Relaxed structures from a DFT study of Co on Al's site in Al2O3 (R-3c)

They can include metastable forms and reference structures, such as a clean host or a free molecule. Learned potentials proposed many of the starting structures, and made any amorphous part.

A periodic cell (Al31CoO48), relaxed in r2SCAN:
80
Lattice="-4.7595 -8.2436 0 -9.5189 0 0 -4.7595 -2.7479 -8.6638" pbc="T T T"
Al -9.521 -8.25 -8.417
Al -14.276 -8.245 -8.428
Al -11.9 -4.117 -8.417
Al -7.13 -4.123 -8.418
O -13.355 -9.621 -7.588
O -8.586 -9.604 -7.575
O -15.927 -8.354 -7.589
O -11.168 -8.356 -7.584
O -13.545 -6.76 -7.588
O -8.787 -6.759 -7.583
O -10.974 -5.498 -7.583
O -6.215 -5.498 -7.584
O -13.539 -4.25 -7.574
O -8.788 -4.235 -7.583
O -11.166 -2.637 -7.584
O -6.424 -2.638 -7.576
Al -11.897 -6.874 -6.743
Al -7.134 -6.87 -6.743
Al -9.518 -2.748 -6.743
Co -4.756 -2.75 -6.647
Al -16.67 -9.62 -6.274
Al -11.888 -9.63 -6.274
Al -14.27 -5.484 -6.273
Al -9.517 -5.497 -6.262
O -15.013 -9.73 -5.422
O -10.252 -9.727 -5.401
O -12.622 -8.141 -5.421
O -7.861 -8.131 -5.417
O -15.192 -6.864 -5.421
O -10.436 -6.872 -5.416
O -12.626 -5.614 -5.416
O -7.866 -5.606 -5.417
O -10.247 -4.014 -5.417
O -5.485 -4.017 -5.402
O -12.813 -2.745 -5.401
O -8.063 -2.746 -5.417
Al -14.276 -8.246 -4.581
Al -9.502 -8.232 -4.572
Al -11.892 -4.142 -4.571
Al -7.155 -4.117 -4.572
Al -11.898 -6.879 -4.096
Al -7.129 -6.868 -4.095
Al -9.523 -2.744 -4.096
Al -4.757 -2.749 -4.079
O -10.971 -8.251 -3.258
O -6.214 -8.243 -3.252
O -13.546 -6.984 -3.251
O -8.783 -6.98 -3.252
O -11.168 -5.391 -3.251
O -6.404 -5.379 -3.259
O -8.599 -4.12 -3.252
O -11.174 -2.861 -3.258
O -8.79 -1.264 -3.252
O -3.836 -4.127 -3.249
O -6.411 -2.86 -3.248
O -4.024 -1.263 -3.249
Al -9.517 -5.497 -2.411
Al -4.757 -5.5 -2.407
Al -7.139 -1.375 -2.407
Al -2.375 -1.374 -2.406
Al -14.276 -8.245 -1.923
Al -9.515 -8.247 -1.923
Al -11.899 -4.124 -1.923
Al -7.137 -4.121 -1.923
O -12.624 -8.358 -1.087
O -7.865 -8.355 -1.085
O -10.246 -6.761 -1.09
O -5.486 -6.758 -1.088
O -12.818 -5.499 -1.083
O -8.057 -5.497 -1.089
O -10.246 -4.234 -1.089
O -5.487 -4.236 -1.084
O -7.868 -2.636 -1.084
O -3.106 -2.638 -1.085
O -10.44 -1.375 -1.088
O -5.679 -1.375 -1.084
Al -11.897 -6.876 -0.248
Al -7.132 -6.87 -0.248
Al -9.521 -2.746 -0.247
Al -4.757 -2.75 -0.243

A periodic cell (Al31CoO48, atomic moments summing to 2 μB), relaxed in r2SCAN:
80
Lattice="-4.7595 -8.2436 0 -9.5189 0 0 -4.7595 -2.7479 -8.6638" pbc="T T T"
Al -14.277 -8.238 -8.426
Al -9.519 -8.237 -8.425
Al -11.888 -4.115 -8.427
Al -7.15 -4.133 -8.432
O -13.37 -9.611 -7.587
O -8.548 -9.562 -7.593
O -11.169 -8.359 -7.585
O -15.913 -8.345 -7.583
O -8.787 -6.752 -7.583
O -13.544 -6.75 -7.586
O -10.977 -5.498 -7.584
O -6.215 -5.492 -7.582
O -13.535 -4.257 -7.585
O -8.798 -4.235 -7.586
O -11.167 -2.637 -7.58
O -6.49 -2.643 -7.596
Al -11.896 -6.872 -6.741
Al -7.132 -6.87 -6.74
Al -9.519 -2.749 -6.74
Co -4.773 -2.744 -6.73
Al -16.655 -9.622 -6.259
Al -11.91 -9.625 -6.279
Al -14.274 -5.492 -6.256
Al -9.514 -5.497 -6.261
O -15.002 -9.732 -5.414
O -10.254 -9.733 -5.426
O -12.625 -8.138 -5.42
O -7.862 -8.132 -5.416
O -15.195 -6.873 -5.415
O -10.435 -6.875 -5.421
O -12.619 -5.612 -5.415
O -7.865 -5.61 -5.414
O -5.484 -4.05 -5.364
O -10.24 -4.017 -5.413
O -8.059 -2.75 -5.414
O -12.777 -2.74 -5.36
Al -14.275 -8.246 -4.575
Al -9.503 -8.235 -4.574
Al -11.883 -4.136 -4.564
Al -7.149 -4.125 -4.562
Al -11.897 -6.876 -4.097
Al -7.131 -6.869 -4.093
Al -4.744 -2.765 -4.087
Al -9.518 -2.746 -4.092
O -10.973 -8.254 -3.265
O -6.214 -8.245 -3.251
O -8.786 -6.98 -3.254
O -11.164 -5.391 -3.253
O -4.032 -1.264 -3.255
O -13.545 -6.984 -3.249
O -6.412 -5.389 -3.239
O -8.595 -4.121 -3.248
O -3.828 -4.131 -3.238
O -11.158 -2.864 -3.237
O -6.405 -2.859 -3.248
O -8.787 -1.264 -3.248
Al -9.516 -5.498 -2.41
Al -4.755 -5.5 -2.405
Al -7.138 -1.376 -2.408
Al -2.378 -1.375 -2.413
Al -14.276 -8.245 -1.923
Al -9.519 -8.247 -1.932
Al -11.897 -4.122 -1.924
Al -7.136 -4.121 -1.923
O -12.622 -8.355 -1.083
O -7.873 -8.356 -1.098
O -10.247 -6.761 -1.093
O -5.487 -6.763 -1.079
O -12.817 -5.494 -1.089
O -8.063 -5.494 -1.086
O -10.247 -4.237 -1.086
O -5.488 -4.234 -1.082
O -7.87 -2.636 -1.083
O -3.11 -2.638 -1.085
O -10.442 -1.373 -1.083
O -5.68 -1.375 -1.089
Al -7.148 -6.87 -0.255
Al -9.526 -2.751 -0.251
Al -11.891 -6.863 -0.244
Al -4.762 -2.748 -0.242

A periodic cell (Al31CoO48, charge +2, atomic moments summing to 1.9 μB), relaxed in r2SCAN:
80
Lattice="-4.7595 -8.2436 0 -9.5189 0 0 -4.7595 -2.7479 -8.6638" pbc="T T T"
Al -14.273 -8.243 -8.434
Al -9.553 -8.221 -8.446
Al -7.145 -4.167 -8.443
Al -11.865 -4.113 -8.446
O -13.332 -9.632 -7.594
O -15.943 -8.366 -7.594
O -11.176 -8.367 -7.578
O -8.795 -6.768 -7.586
O -13.547 -6.733 -7.595
O -10.978 -5.488 -7.585
O -6.194 -5.498 -7.581
O -8.781 -4.239 -7.586
O -6.358 -2.684 -7.554
O -11.177 -2.627 -7.584
O -8.649 -9.64 -7.532
O -13.552 -4.181 -7.544
Al -11.891 -6.86 -6.742
Al -7.146 -6.87 -6.744
Al -9.509 -2.762 -6.745
Co -4.759 -2.747 -6.663
Al -16.607 -9.605 -6.26
Al -11.928 -9.582 -6.261
Al -14.276 -5.537 -6.254
Al -9.519 -5.498 -6.259
O -10.263 -9.754 -5.402
O -14.986 -9.733 -5.418
O -7.874 -8.152 -5.437
O -12.631 -8.122 -5.416
O -15.205 -6.882 -5.419
O -10.44 -6.875 -5.419
O -12.63 -5.602 -5.425
O -7.863 -5.611 -5.422
O -10.248 -4.006 -5.42
O -5.462 -4.007 -5.41
O -12.832 -2.727 -5.419
O -8.039 -2.746 -5.44
Al -14.275 -8.243 -4.563
Al -9.495 -8.211 -4.56
Al -11.882 -4.16 -4.56
Al -7.177 -4.121 -4.562
Al -11.899 -6.881 -4.09
Al -7.125 -6.864 -4.09
Al -9.528 -2.743 -4.089
Al -4.76 -2.751 -4.005
O -10.968 -8.26 -3.266
O -8.773 -6.984 -3.252
O -6.4 -5.37 -3.271
O -8.601 -4.111 -3.253
O -11.185 -2.861 -3.267
O -4.019 -1.26 -3.251
O -6.217 -8.247 -3.249
O -13.547 -6.983 -3.245
O -11.173 -5.396 -3.249
O -3.834 -4.133 -3.248
O -6.418 -2.858 -3.248
O -8.789 -1.264 -3.247
Al -9.515 -5.496 -2.425
Al -4.761 -5.503 -2.413
Al -7.143 -1.371 -2.413
Al -2.371 -1.376 -2.413
Al -14.278 -8.242 -1.926
Al -9.5 -8.248 -1.921
Al -11.906 -4.136 -1.921
Al -7.142 -4.108 -1.923
O -7.843 -8.358 -1.063
O -12.629 -8.339 -1.065
O -10.221 -6.764 -1.094
O -5.496 -6.767 -1.071
O -12.83 -5.517 -1.063
O -8.065 -5.476 -1.096
O -10.258 -4.25 -1.094
O -5.491 -4.231 -1.092
O -7.877 -2.619 -1.068
O -3.106 -2.646 -1.091
O -10.429 -1.377 -1.069
O -5.676 -1.37 -1.092
Al -11.848 -6.868 -0.284
Al -7.153 -6.831 -0.283
Al -9.537 -2.782 -0.284
Al -4.759 -2.749 -0.246

A periodic cell (Al31CoO48, charge +2, atomic moments summing to 3.8 μB), relaxed in r2SCAN:
80
Lattice="-4.7595 -8.2436 0 -9.5189 0 0 -4.7595 -2.7479 -8.6638" pbc="T T T"
Al -9.567 -8.208 -8.463
Al -7.153 -4.166 -8.458
Al -11.852 -4.115 -8.453
Al -14.281 -8.247 -8.427
O -13.351 -9.62 -7.589
O -15.962 -8.379 -7.59
O -11.176 -8.367 -7.577
O -8.796 -6.774 -7.589
O -13.547 -6.744 -7.596
O -10.974 -5.492 -7.59
O -6.197 -5.495 -7.579
O -13.521 -4.204 -7.556
O -8.784 -4.239 -7.589
O -6.415 -2.657 -7.573
O -11.184 -2.624 -7.576
O -8.676 -9.667 -7.539
Al -11.89 -6.856 -6.738
Al -7.152 -6.875 -6.744
Al -9.508 -2.759 -6.741
Co -4.768 -2.757 -6.732
Al -14.279 -5.554 -6.261
Al -9.517 -5.497 -6.258
Al -16.601 -9.623 -6.218
Al -11.931 -9.577 -6.246
O -14.974 -9.732 -5.408
O -10.277 -9.731 -5.376
O -7.874 -8.152 -5.439
O -12.634 -8.112 -5.414
O -15.206 -6.885 -5.419
O -10.441 -6.869 -5.417
O -12.635 -5.592 -5.428
O -7.858 -5.608 -5.425
O -10.237 -4.008 -5.418
O -5.454 -4.006 -5.431
O -12.787 -2.716 -5.356
O -8.038 -2.747 -5.438
Al -14.271 -8.243 -4.557
Al -9.5 -8.215 -4.564
Al -11.875 -4.14 -4.559
Al -7.175 -4.116 -4.565
Al -11.898 -6.876 -4.089
Al -7.131 -6.869 -4.094
Al -9.525 -2.744 -4.082
Al -4.737 -2.73 -4.037
O -10.972 -8.249 -3.252
O -8.777 -6.979 -3.255
O -6.394 -5.372 -3.278
O -8.595 -4.113 -3.25
O -6.404 -2.867 -3.256
O -6.213 -8.243 -3.248
O -13.549 -6.98 -3.242
O -11.177 -5.394 -3.247
O -3.834 -4.13 -3.247
O -11.166 -2.865 -3.24
O -8.782 -1.262 -3.245
O -4.021 -1.248 -3.24
Al -9.515 -5.496 -2.425
Al -4.755 -5.498 -2.422
Al -7.135 -1.379 -2.424
Al -2.369 -1.374 -2.418
Al -14.277 -8.246 -1.924
Al -9.502 -8.249 -1.928
Al -11.905 -4.133 -1.922
Al -7.141 -4.109 -1.929
O -7.852 -8.36 -1.075
O -12.63 -8.34 -1.058
O -10.217 -6.765 -1.095
O -5.503 -6.769 -1.065
O -12.831 -5.523 -1.058
O -8.064 -5.479 -1.097
O -10.26 -4.26 -1.085
O -5.492 -4.233 -1.096
O -7.875 -2.621 -1.075
O -3.107 -2.647 -1.088
O -10.425 -1.376 -1.062
O -5.678 -1.372 -1.092
Al -11.836 -6.873 -0.289
Al -7.173 -6.843 -0.274
Al -9.535 -2.791 -0.287
Al -4.758 -2.748 -0.247

A periodic cell (Al31CoO48, charge +4), relaxed in r2SCAN:
80
Lattice="-4.7595 -8.2436 0 -9.5189 0 0 -4.7595 -2.7479 -8.6638" pbc="T T T"
Al -14.273 -8.243 -8.425
Al -9.544 -8.225 -8.441
Al -7.146 -4.176 -8.447
Al -11.865 -4.114 -8.438
O -13.325 -9.629 -7.588
O -15.939 -8.371 -7.594
O -11.177 -8.366 -7.588
O -8.793 -6.767 -7.582
O -13.548 -6.738 -7.59
O -10.972 -5.488 -7.581
O -6.2 -5.502 -7.586
O -8.779 -4.24 -7.591
O -6.329 -2.69 -7.563
O -11.167 -2.626 -7.585
O -8.653 -9.646 -7.544
O -13.542 -4.17 -7.539
Al -11.895 -6.857 -6.745
Al -7.145 -6.872 -6.742
Al -9.501 -2.761 -6.748
Co -4.762 -2.747 -6.667
Al -16.615 -9.609 -6.262
Al -14.288 -5.533 -6.257
Al -9.521 -5.501 -6.251
Al -11.925 -9.573 -6.249
O -8.035 -2.748 -5.455
O -14.986 -9.732 -5.414
O -10.265 -9.748 -5.411
O -7.875 -8.153 -5.44
O -12.631 -8.114 -5.411
O -15.211 -6.886 -5.419
O -10.445 -6.874 -5.418
O -12.633 -5.588 -5.436
O -7.867 -5.612 -5.418
O -10.248 -4.004 -5.417
O -5.462 -4.013 -5.413
O -12.832 -2.725 -5.428
Al -14.275 -8.236 -4.567
Al -9.499 -8.219 -4.569
Al -11.892 -4.144 -4.565
Al -7.167 -4.118 -4.566
Al -11.893 -6.884 -4.089
Al -7.123 -6.861 -4.082
Al -9.531 -2.746 -4.082
Al -4.764 -2.752 -4.023
O -10.97 -8.256 -3.255
O -8.777 -6.985 -3.256
O -11.173 -5.394 -3.251
O -6.397 -5.375 -3.257
O -8.594 -4.108 -3.258
O -11.176 -2.859 -3.259
O -4.022 -1.261 -3.253
O -6.212 -8.248 -3.241
O -13.55 -6.976 -3.249
O -3.828 -4.125 -3.248
O -6.413 -2.862 -3.244
O -8.782 -1.266 -3.249
Al -9.513 -5.49 -2.426
Al -4.753 -5.49 -2.422
Al -7.137 -1.379 -2.413
Al -2.38 -1.376 -2.422
Al -14.275 -8.244 -1.924
Al -9.505 -8.246 -1.921
Al -11.908 -4.137 -1.917
Al -7.144 -4.11 -1.92
O -7.848 -8.363 -1.065
O -12.632 -8.336 -1.068
O -10.226 -6.764 -1.09
O -5.504 -6.781 -1.054
O -12.839 -5.517 -1.067
O -8.073 -5.477 -1.098
O -10.264 -4.255 -1.095
O -5.492 -4.235 -1.093
O -7.876 -2.619 -1.061
O -3.109 -2.647 -1.088
O -10.415 -1.384 -1.062
O -5.679 -1.369 -1.089
Al -11.854 -6.862 -0.285
Al -7.172 -6.826 -0.286
Al -9.532 -2.799 -0.276
Al -4.764 -2.747 -0.249

A periodic cell (Al31CoO48, charge +4, atomic moments summing to 1.9 μB), relaxed in r2SCAN:
80
Lattice="-4.7595 -8.2436 0 -9.5189 0 0 -4.7595 -2.7479 -8.6638" pbc="T T T"
Al -9.554 -8.213 -8.456
Al -7.143 -4.179 -8.455
Al -14.272 -8.245 -8.426
Al -11.851 -4.11 -8.449
O -13.322 -9.631 -7.594
O -15.949 -8.371 -7.598
O -11.173 -8.375 -7.581
O -8.793 -6.769 -7.586
O -13.55 -6.729 -7.598
O -10.975 -5.486 -7.587
O -6.191 -5.493 -7.583
O -8.776 -4.235 -7.596
O -11.179 -2.621 -7.58
O -8.668 -9.658 -7.524
O -13.542 -4.152 -7.517
O -6.323 -2.681 -7.534
Al -11.896 -6.855 -6.748
Al -7.148 -6.869 -6.746
Al -9.502 -2.76 -6.749
Co -4.756 -2.75 -6.657
Al -16.601 -9.603 -6.254
Al -9.523 -5.503 -6.257
Al -11.937 -9.572 -6.245
Al -14.291 -5.554 -6.249
O -8.034 -2.752 -5.45
O -10.266 -9.759 -5.403
O -14.982 -9.737 -5.42
O -7.881 -8.158 -5.44
O -12.639 -8.113 -5.415
O -15.216 -6.892 -5.419
O -10.451 -6.876 -5.42
O -12.638 -5.589 -5.439
O -7.866 -5.612 -5.427
O -10.247 -4.009 -5.416
O -5.455 -4.014 -5.406
O -12.835 -2.716 -5.414
Al -14.278 -8.24 -4.562
Al -9.499 -8.208 -4.567
Al -11.887 -4.152 -4.566
Al -7.175 -4.122 -4.563
Al -11.896 -6.885 -4.092
Al -7.12 -6.866 -4.089
Al -9.517 -2.747 -4.087
Al -4.762 -2.751 -3.999
O -10.967 -8.259 -3.264
O -8.771 -6.983 -3.26
O -6.398 -5.373 -3.268
O -8.595 -4.108 -3.255
O -11.177 -2.852 -3.276
O -6.207 -8.245 -3.246
O -13.544 -6.979 -3.242
O -11.172 -5.394 -3.247
O -3.825 -4.129 -3.25
O -6.416 -2.86 -3.245
O -8.783 -1.262 -3.242
O -4.016 -1.258 -3.244
Al -9.51 -5.492 -2.428
Al -4.761 -5.495 -2.423
Al -7.139 -1.375 -2.417
Al -2.368 -1.371 -2.418
Al -9.501 -8.252 -1.921
Al -14.274 -8.247 -1.923
Al -11.915 -4.145 -1.919
Al -7.142 -4.103 -1.923
O -7.841 -8.362 -1.065
O -10.215 -6.766 -1.095
O -5.508 -6.782 -1.053
O -12.84 -5.526 -1.062
O -8.073 -5.466 -1.099
O -10.27 -4.259 -1.102
O -5.494 -4.237 -1.096
O -3.107 -2.65 -1.09
O -7.881 -2.611 -1.06
O -10.419 -1.382 -1.056
O -5.68 -1.369 -1.094
O -12.634 -8.334 -1.048
Al -11.836 -6.861 -0.297
Al -7.179 -6.819 -0.295
Al -9.541 -2.808 -0.293
Al -4.766 -2.748 -0.251

A periodic cell (Al31CoO48, charge -2, atomic moments summing to 2 μB), relaxed in r2SCAN:
80
Lattice="-4.7595 -8.2436 0 -9.5189 0 0 -4.7595 -2.7479 -8.6638" pbc="T T T"
Al -14.276 -8.245 -8.422
Al -9.512 -8.248 -8.416
Al -11.901 -4.126 -8.416
Al -7.137 -4.118 -8.415
O -13.402 -9.598 -7.585
O -8.474 -9.46 -7.642
O -15.883 -8.325 -7.586
O -11.164 -8.348 -7.585
O -13.542 -6.811 -7.586
O -8.778 -6.74 -7.584
O -10.964 -5.515 -7.584
O -6.223 -5.499 -7.585
O -13.47 -4.419 -7.642
O -8.808 -4.234 -7.584
O -11.163 -2.644 -7.586
O -6.606 -2.612 -7.642
Co -4.757 -2.749 -6.799
Al -11.914 -6.882 -6.74
Al -7.118 -6.881 -6.74
Al -9.518 -2.728 -6.74
Al -16.725 -9.654 -6.274
Al -11.831 -9.661 -6.273
Al -9.517 -5.497 -6.264
Al -14.272 -5.419 -6.273
O -15.012 -9.73 -5.415
O -12.623 -8.141 -5.415
O -7.865 -8.125 -5.409
O -15.193 -6.866 -5.416
O -10.437 -6.86 -5.409
O -12.617 -5.616 -5.408
O -7.876 -5.614 -5.409
O -10.237 -4.019 -5.41
O -8.068 -2.753 -5.408
O -10.316 -9.65 -5.293
O -5.522 -4.114 -5.292
O -12.712 -2.73 -5.294
Al -14.276 -8.245 -4.592
Al -9.517 -8.234 -4.559
Al -11.886 -4.129 -4.559
Al -7.147 -4.129 -4.559
Al -4.757 -2.75 -4.212
Al -11.902 -6.876 -4.099
Al -7.13 -6.874 -4.099
Al -9.518 -2.742 -4.099
O -6.213 -8.247 -3.251
O -13.55 -6.982 -3.251
O -8.791 -6.973 -3.258
O -11.158 -5.386 -3.259
O -8.6 -4.131 -3.258
O -8.787 -1.26 -3.251
O -10.991 -8.215 -3.207
O -6.426 -5.414 -3.208
O -3.827 -4.118 -3.241
O -11.132 -2.861 -3.207
O -6.407 -2.87 -3.241
O -4.037 -1.258 -3.241
Al -9.517 -5.497 -2.404
Al -4.747 -5.488 -2.41
Al -7.134 -1.389 -2.41
Al -2.39 -1.372 -2.41
Al -9.532 -8.252 -1.935
Al -14.276 -8.245 -1.906
Al -11.895 -4.106 -1.935
Al -7.123 -4.133 -1.935
O -12.622 -8.36 -1.081
O -7.891 -8.354 -1.129
O -10.249 -6.756 -1.093
O -5.486 -6.757 -1.082
O -12.802 -5.477 -1.129
O -8.061 -5.502 -1.093
O -10.24 -4.235 -1.093
O -5.48 -4.235 -1.079
O -7.857 -2.662 -1.129
O -3.11 -2.633 -1.079
O -10.443 -1.377 -1.082
O -5.681 -1.381 -1.079
Al -7.159 -6.887 -0.238
Al -11.899 -6.844 -0.238
Al -9.492 -2.761 -0.238
Al -4.757 -2.749 -0.235

A periodic cell (Al31CoO48, charge -1, atomic moments summing to 2.9 μB), relaxed in r2SCAN:
80
Lattice="-4.7595 -8.2436 0 -9.5189 0 0 -4.7595 -2.7479 -8.6638" pbc="T T T"
Al -14.276 -8.245 -8.421
Al -9.513 -8.232 -8.424
Al -11.887 -4.133 -8.425
Al -7.149 -4.126 -8.424
O -13.387 -9.604 -7.58
O -8.508 -9.497 -7.619
O -11.162 -8.355 -7.582
O -15.897 -8.334 -7.581
O -13.543 -6.795 -7.581
O -8.779 -6.743 -7.584
O -10.966 -5.512 -7.584
O -6.217 -5.493 -7.582
O -13.484 -4.372 -7.619
O -8.804 -4.233 -7.584
O -11.17 -2.641 -7.582
O -6.556 -2.623 -7.617
Co -4.758 -2.75 -6.85
Al -11.903 -6.88 -6.739
Al -7.125 -6.873 -6.739
Al -9.52 -2.739 -6.738
Al -16.682 -9.627 -6.259
Al -11.876 -9.637 -6.259
Al -14.271 -5.47 -6.259
Al -9.517 -5.497 -6.26
O -15.008 -9.73 -5.412
O -12.626 -8.137 -5.412
O -7.865 -8.124 -5.409
O -15.195 -6.87 -5.412
O -10.437 -6.866 -5.412
O -12.618 -5.616 -5.408
O -7.87 -5.61 -5.412
O -10.243 -4.016 -5.412
O -8.068 -2.753 -5.409
O -10.291 -9.685 -5.345
O -5.502 -4.076 -5.344
O -12.757 -2.732 -5.347
Al -14.276 -8.245 -4.58
Al -9.519 -8.241 -4.567
Al -11.893 -4.123 -4.567
Al -7.139 -4.127 -4.566
Al -4.757 -2.749 -4.156
Al -11.898 -6.872 -4.094
Al -7.135 -6.872 -4.094
Al -9.516 -2.747 -4.094
O -8.791 -6.977 -3.254
O -11.161 -5.383 -3.254
O -8.597 -4.129 -3.254
O -10.985 -8.229 -3.224
O -6.215 -8.245 -3.248
O -13.547 -6.982 -3.248
O -6.417 -5.402 -3.224
O -3.83 -4.118 -3.245
O -11.147 -2.859 -3.224
O -6.405 -2.867 -3.244
O -8.788 -1.262 -3.248
O -4.035 -1.261 -3.245
Al -9.516 -5.498 -2.406
Al -4.749 -5.492 -2.409
Al -7.135 -1.385 -2.409
Al -2.386 -1.372 -2.41
Al -14.277 -8.245 -1.92
Al -9.527 -8.247 -1.933
Al -11.894 -4.112 -1.933
Al -7.129 -4.13 -1.933
O -12.627 -8.359 -1.076
O -7.883 -8.356 -1.111
O -10.248 -6.758 -1.088
O -5.485 -6.762 -1.075
O -12.808 -5.483 -1.111
O -8.06 -5.5 -1.088
O -10.242 -4.236 -1.088
O -5.482 -4.235 -1.081
O -7.859 -2.654 -1.112
O -3.109 -2.635 -1.081
O -10.438 -1.373 -1.075
O -5.68 -1.378 -1.081
Al -11.896 -6.851 -0.239
Al -7.155 -6.88 -0.239
Al -9.5 -2.761 -0.24
Al -4.757 -2.749 -0.239

A periodic cell (Al31CoO48, charge +1, atomic moments summing to 1 μB), relaxed in r2SCAN:
80
Lattice="-4.7595 -8.2436 0 -9.5189 0 0 -4.7595 -2.7479 -8.6638" pbc="T T T"
Al -14.273 -8.244 -8.436
Al -9.53 -8.232 -8.433
Al -11.872 -4.111 -8.435
Al -7.132 -4.147 -8.434
O -13.336 -9.624 -7.595
O -8.607 -9.614 -7.562
O -15.932 -8.358 -7.595
O -11.168 -8.363 -7.583
O -8.787 -6.76 -7.586
O -13.541 -6.745 -7.596
O -10.971 -5.492 -7.587
O -6.201 -5.498 -7.583
O -13.528 -4.219 -7.557
O -8.778 -4.233 -7.586
O -6.385 -2.659 -7.558
O -11.165 -2.627 -7.584
Al -11.888 -6.865 -6.745
Al -7.137 -6.868 -6.745
Al -9.509 -2.752 -6.746
Co -4.753 -2.752 -6.68
Al -16.631 -9.602 -6.271
Al -11.912 -9.602 -6.266
Al -14.27 -5.519 -6.27
Al -9.512 -5.495 -6.264
O -14.997 -9.729 -5.422
O -10.247 -9.738 -5.414
O -12.623 -8.128 -5.421
O -7.86 -8.136 -5.424
O -15.194 -6.872 -5.421
O -10.433 -6.871 -5.422
O -12.624 -5.607 -5.425
O -7.859 -5.605 -5.423
O -10.244 -4.009 -5.422
O -5.466 -4.01 -5.414
O -12.824 -2.734 -5.419
O -8.049 -2.745 -5.428
Al -14.272 -8.243 -4.572
Al -9.492 -8.217 -4.568
Al -11.882 -4.151 -4.568
Al -7.165 -4.117 -4.568
Al -11.893 -6.879 -4.096
Al -7.123 -6.865 -4.097
Al -9.522 -2.741 -4.096
Al -4.756 -2.747 -4.035
O -10.962 -8.255 -3.268
O -6.21 -8.241 -3.251
O -13.541 -6.982 -3.251
O -8.773 -6.979 -3.253
O -11.168 -5.391 -3.253
O -6.398 -5.37 -3.269
O -8.596 -4.113 -3.253
O -3.833 -4.128 -3.253
O -11.178 -2.86 -3.27
O -6.411 -2.855 -3.251
O -8.786 -1.262 -3.253
O -4.016 -1.259 -3.252
Al -9.513 -5.495 -2.42
Al -4.757 -5.502 -2.411
Al -7.138 -1.366 -2.411
Al -2.365 -1.373 -2.412
Al -14.272 -8.243 -1.926
Al -9.503 -8.244 -1.924
Al -11.899 -4.129 -1.925
Al -7.135 -4.11 -1.926
O -12.619 -8.352 -1.084
O -7.847 -8.356 -1.073
O -10.232 -6.762 -1.093
O -5.488 -6.76 -1.082
O -12.821 -5.506 -1.077
O -8.057 -5.484 -1.096
O -10.249 -4.241 -1.096
O -5.485 -4.232 -1.09
O -7.869 -2.626 -1.075
O -3.102 -2.64 -1.092
O -10.431 -1.378 -1.083
O -5.67 -1.371 -1.091
Al -11.876 -6.875 -0.266
Al -7.139 -6.846 -0.271
Al -9.528 -2.765 -0.27
Al -4.753 -2.747 -0.246

A periodic cell (Al31CoO48, charge +1, atomic moments summing to 2.9 μB), relaxed in r2SCAN:
80
Lattice="-4.7595 -8.2436 0 -9.5189 0 0 -4.7595 -2.7479 -8.6638" pbc="T T T"
Al -14.273 -8.234 -8.429
Al -9.531 -8.218 -8.448
Al -7.142 -4.153 -8.444
Al -11.871 -4.11 -8.435
O -13.342 -9.625 -7.591
O -8.579 -9.58 -7.59
O -15.919 -8.351 -7.59
O -11.169 -8.366 -7.583
O -8.789 -6.757 -7.587
O -13.546 -6.738 -7.584
O -10.975 -5.492 -7.584
O -6.209 -5.494 -7.575
O -13.545 -4.224 -7.571
O -8.782 -4.234 -7.587
O -6.408 -2.667 -7.554
O -11.171 -2.625 -7.58
Al -11.893 -6.865 -6.741
Al -7.14 -6.87 -6.742
Al -9.513 -2.759 -6.742
Co -4.75 -2.714 -6.728
Al -16.621 -9.602 -6.265
Al -11.927 -9.605 -6.264
Al -9.515 -5.501 -6.26
Al -14.29 -5.513 -6.237
O -14.994 -9.735 -5.417
O -10.266 -9.75 -5.416
O -12.631 -8.131 -5.418
O -7.869 -8.147 -5.426
O -15.205 -6.884 -5.412
O -10.437 -6.88 -5.421
O -12.627 -5.609 -5.421
O -7.868 -5.617 -5.414
O -10.246 -4.014 -5.422
O -8.052 -2.752 -5.424
O -12.816 -2.738 -5.409
O -5.481 -4.057 -5.341
Al -14.277 -8.247 -4.566
Al -9.497 -8.227 -4.562
Al -11.883 -4.152 -4.568
Al -7.161 -4.131 -4.559
Al -11.898 -6.88 -4.094
Al -7.129 -6.87 -4.088
Al -9.52 -2.747 -4.093
Al -4.765 -2.773 -4.049
O -10.971 -8.259 -3.267
O -11.167 -5.394 -3.254
O -11.177 -2.861 -3.267
O -4.028 -1.269 -3.255
O -6.216 -8.247 -3.249
O -13.548 -6.984 -3.25
O -8.78 -6.987 -3.248
O -6.415 -5.388 -3.237
O -8.6 -4.118 -3.25
O -3.826 -4.131 -3.245
O -6.417 -2.858 -3.24
O -8.79 -1.264 -3.247
Al -9.517 -5.498 -2.416
Al -4.758 -5.502 -2.415
Al -7.142 -1.373 -2.408
Al -2.373 -1.377 -2.415
Al -14.278 -8.245 -1.924
Al -9.509 -8.247 -1.925
Al -11.901 -4.126 -1.929
Al -7.141 -4.112 -1.922
O -7.855 -8.353 -1.075
O -12.625 -8.348 -1.076
O -10.235 -6.76 -1.093
O -5.491 -6.766 -1.071
O -12.821 -5.499 -1.087
O -8.068 -5.479 -1.085
O -10.254 -4.238 -1.091
O -5.489 -4.231 -1.086
O -7.874 -2.625 -1.07
O -3.109 -2.639 -1.091
O -10.439 -1.378 -1.081
O -5.676 -1.371 -1.088
Al -11.872 -6.859 -0.27
Al -7.152 -6.84 -0.275
Al -9.533 -2.76 -0.259
Al -4.758 -2.745 -0.244
